Relaxed structures: SnZnCrSe4

In SnZnCrSe4, one Sn atom in 4 was replaced by Ga, Ge or Au. All runs used one cell of 28 atoms, in which the atoms and the lattice relaxed.

Ga substituting for Sn in SnZnCrSe4 (Imma), 1 in 4, spin-polarized, relaxed in r2SCAN:
{"group": "P2/m", "cell": {"a": 7.662, "b": 7.651, "c": 10.884, "beta": 90.25}, "sites": [["Cr", "4o", 0.2534, 0.2488, 0.753], ["Ga", "1d", 0.5, 0, 0], ["Se", "2m", 0.0239, 0, 0.7499], ["Se", "2m", 0.4816, 0, 0.7631], ["Se", "2n", 0.0273, 0.5, 0.7565], ["Se", "2n", 0.4796, 0.5, 0.7523], ["Se", "4o", 0.2541, 0.242, 0.519], ["Se", "4o", 0.2618, 0.2423, 0.9864], ["Sn", "1a", 0, 0, 0], ["Sn", "1f", 0, 0.5, 0.5], ["Sn", "1h", 0.5, 0.5, 0.5], ["Zn", "2m", 0.2562, 0, 0.3689], ["Zn", "2n", 0.2464, 0.5, 0.1226]]}

Ga substituting for Sn in SnZnCrSe4 (Imma), 1 in 4, spin-polarized, relaxed in PBEsol:
{"group": "P2/m", "cell": {"a": 7.566, "b": 7.535, "c": 10.827, "beta": 90.51}, "sites": [["Cr", "4o", 0.2536, 0.2495, 0.7524], ["Ga", "1d", 0.5, 0, 0], ["Se", "2m", 0.0287, 0, 0.7496], ["Se", "2m", 0.4796, 0, 0.7625], ["Se", "2n", 0.031, 0.5, 0.7554], ["Se", "2n", 0.4757, 0.5, 0.7522], ["Se", "4o", 0.2529, 0.2392, 0.5246], ["Se", "4o", 0.2634, 0.2454, 0.9818], ["Sn", "1a", 0, 0, 0], ["Sn", "1f", 0, 0.5, 0.5], ["Sn", "1h", 0.5, 0.5, 0.5], ["Zn", "2m", 0.2549, 0, 0.37], ["Zn", "2n", 0.2462, 0.5, 0.1218]]}

Ga substituting for Sn in SnZnCrSe4 (Imma), 1 in 4, spin-polarized, relaxed in HSE06:
{"group": "P2/m", "cell": {"a": 7.653, "b": 7.664, "c": 10.927, "beta": 90.18}, "sites": [["Cr", "4o", 0.2539, 0.2484, 0.7533], ["Ga", "1d", 0.5, 0, 0], ["Se", "2m", 0.0258, 0, 0.7501], ["Se", "2m", 0.4813, 0, 0.7643], ["Se", "2n", 0.0298, 0.5, 0.7576], ["Se", "2n", 0.4791, 0.5, 0.751], ["Se", "4o", 0.2567, 0.2425, 0.5209], ["Se", "4o", 0.2631, 0.241, 0.985], ["Sn", "1a", 0, 0, 0], ["Sn", "1f", 0, 0.5, 0.5], ["Sn", "1h", 0.5, 0.5, 0.5], ["Zn", "2m", 0.2565, 0, 0.3713], ["Zn", "2n", 0.2458, 0.5, 0.1207]]}

Ge substituting for Sn in SnZnCrSe4 (Imma), 1 in 4, spin-polarized, relaxed in r2SCAN:
{"group": "P2/m", "cell": {"a": 7.651, "b": 7.681, "c": 10.927, "beta": 90.43}, "sites": [["Cr", "4o", 0.2532, 0.2493, 0.752], ["Ge", "1d", 0.5, 0, 0], ["Se", "2m", 0.0232, 0, 0.751], ["Se", "2m", 0.4789, 0, 0.7535], ["Se", "2n", 0.0253, 0.5, 0.7507], ["Se", "2n", 0.4793, 0.5, 0.7527], ["Se", "4o", 0.249, 0.2446, 0.5182], ["Se", "4o", 0.2529, 0.2489, 0.9842], ["Sn", "1a", 0, 0, 0], ["Sn", "1f", 0, 0.5, 0.5], ["Sn", "1h", 0.5, 0.5, 0.5], ["Zn", "2m", 0.2547, 0, 0.3702], ["Zn", "2n", 0.2442, 0.5, 0.1232]]}

Ge substituting for Sn in SnZnCrSe4 (Imma), 1 in 4, spin-polarized, relaxed in PBEsol:
{"group": "P2/m", "cell": {"a": 7.556, "b": 7.554, "c": 10.855, "beta": 90.53}, "sites": [["Cr", "4o", 0.2542, 0.249, 0.7523], ["Ge", "1d", 0.5, 0, 0], ["Se", "2m", 0.0293, 0, 0.7496], ["Se", "2m", 0.4773, 0, 0.7574], ["Se", "2n", 0.0307, 0.5, 0.7527], ["Se", "2n", 0.4761, 0.5, 0.7516], ["Se", "4o", 0.2514, 0.2408, 0.5239], ["Se", "4o", 0.2591, 0.2507, 0.9792], ["Sn", "1a", 0, 0, 0], ["Sn", "1f", 0, 0.5, 0.5], ["Sn", "1h", 0.5, 0.5, 0.5], ["Zn", "2m", 0.2531, 0, 0.3715], ["Zn", "2n", 0.2446, 0.5, 0.1229]]}

Ge substituting for Sn in SnZnCrSe4 (Imma), 1 in 4, spin-polarized, relaxed in HSE06:
{"group": "P2/m", "cell": {"a": 7.644, "b": 7.694, "c": 10.985, "beta": 90.43}, "sites": [["Cr", "4o", 0.2523, 0.2495, 0.7517], ["Ge", "1d", 0.5, 0, 0], ["Se", "2m", 0.0234, 0, 0.7535], ["Se", "2m", 0.4768, 0, 0.7516], ["Se", "2n", 0.0261, 0.5, 0.7489], ["Se", "2n", 0.4762, 0.5, 0.7541], ["Se", "4o", 0.2462, 0.2449, 0.5205], ["Se", "4o", 0.2485, 0.248, 0.9828], ["Sn", "1a", 0, 0, 0], ["Sn", "1f", 0, 0.5, 0.5], ["Sn", "1h", 0.5, 0.5, 0.5], ["Zn", "2m", 0.2558, 0, 0.3733], ["Zn", "2n", 0.2433, 0.5, 0.1208]]}

Au substituting for Sn in SnZnCrSe4 (Imma), 1 in 4, spin-polarized, relaxed in r2SCAN:
{"group": "P2/m", "cell": {"a": 7.599, "b": 7.612, "c": 11.096, "beta": 90.27}, "sites": [["Au", "1d", 0.5, 0, 0], ["Cr", "4o", 0.2504, 0.2494, 0.7499], ["Se", "2m", 0.0179, 0, 0.7532], ["Se", "2m", 0.4756, 0, 0.746], ["Se", "2n", 0.0203, 0.5, 0.7485], ["Se", "2n", 0.4796, 0.5, 0.7516], ["Se", "4o", 0.2457, 0.2442, 0.5211], ["Se", "4o", 0.2556, 0.2454, 0.9807], ["Sn", "1a", 0, 0, 0], ["Sn", "1f", 0, 0.5, 0.5], ["Sn", "1h", 0.5, 0.5, 0.5], ["Zn", "2m", 0.2591, 0, 0.3733], ["Zn", "2n", 0.2451, 0.5, 0.1179]]}

Au substituting for Sn in SnZnCrSe4 (Imma), 1 in 4, spin-polarized, relaxed in PBEsol:
{"group": "P2/m", "cell": {"a": 7.507, "b": 7.518, "c": 11.019, "beta": 90.26}, "sites": [["Au", "1d", 0.5, 0, 0], ["Cr", "4o", 0.2495, 0.25, 0.7496], ["Se", "2m", 0.0209, 0, 0.752], ["Se", "2m", 0.4738, 0, 0.7508], ["Se", "2n", 0.0235, 0.5, 0.7506], ["Se", "2n", 0.4757, 0.5, 0.7507], ["Se", "4o", 0.248, 0.2401, 0.5258], ["Se", "4o", 0.2592, 0.248, 0.9766], ["Sn", "1a", 0, 0, 0], ["Sn", "1f", 0, 0.5, 0.5], ["Sn", "1h", 0.5, 0.5, 0.5], ["Zn", "2m", 0.2602, 0, 0.3737], ["Zn", "2n", 0.2477, 0.5, 0.1187]]}

Au substituting for Sn in SnZnCrSe4 (Imma), 1 in 4, spin-polarized, relaxed in HSE06:
{"group": "P2/m", "cell": {"a": 7.624, "b": 7.632, "c": 11.079, "beta": 90.31}, "sites": [["Au", "1d", 0.5, 0, 0], ["Cr", "4o", 0.2495, 0.2497, 0.7502], ["Se", "2m", 0.0186, 0, 0.7544], ["Se", "2m", 0.4714, 0, 0.7418], ["Se", "2n", 0.0203, 0.5, 0.7464], ["Se", "2n", 0.4762, 0.5, 0.7542], ["Se", "4o", 0.2411, 0.2468, 0.5215], ["Se", "4o", 0.2521, 0.2425, 0.9803], ["Sn", "1a", 0, 0, 0], ["Sn", "1f", 0, 0.5, 0.5], ["Sn", "1h", 0.5, 0.5, 0.5], ["Zn", "2m", 0.2587, 0, 0.3742], ["Zn", "2n", 0.2446, 0.5, 0.1152]]}
